Crystal record: Na2KTe3 (P-62m)

This crystal was built from Na2LiS3 (Amm2; itself made from NaS by substitution) by replacing Li by K, then replacing S by Te.

We optimised the atoms and lattice with plane-wave PBE in VASP, keeping the symmetry. For comparison we relaxed it with the machine-learned potential SevenNet-l3i5.

Computing times, on virtual CPUs of a shared server
Method | k-points | One run
PBE (VASP) | 6×5×5 | not given
r2SCAN+D3(BJ) (GPAW) | 6×5×5 | 22 min on 8 CPUs
SevenNet-l3i5 | n/a | under 1 s on 1 CPU
One run is the wall time to compute the 12-atom cell from scratch, at fixed geometry with those k-points, plus any analysis of its bands, orbitals and charges, which differs between methods.

The density of states is a broadened average over interpolated bands, and can be 20% or more from the value at the Fermi level itself.

Property | PBE | SevenNet-l3i5
Formation energy (eV/atom) | −0.729 | −0.769
Volume per atom (Å³) | 36.41 | 36.92
Bulk modulus (GPa) | n/a | 20
Density of states within 0.4 eV of E_F (states/eV per atom) | 0.42 | n/a

It has no band gap in PBE, and the states at the Fermi level are mainly Te p.

At 0 K, SevenNet-l3i5 finds no imaginary vibration in a supercell of 24 atoms.

data_Na2KTe3
_symmetry_space_group_name_H-M 'P-62m'
_symmetry_Int_Tables_number 189
_cell_length_a 8.978
_cell_length_b 8.978
_cell_length_c 6.259
_cell_angle_alpha 90
_cell_angle_beta 90
_cell_angle_gamma 120
loop_
_atom_site_label
_atom_site_fract_x
_atom_site_fract_y
_atom_site_fract_z
K1 0.3333 0.6667 0.5
Na1 0 0.3369 0
Na2 0 0 0.5
Te1 0 0.6851 0.2453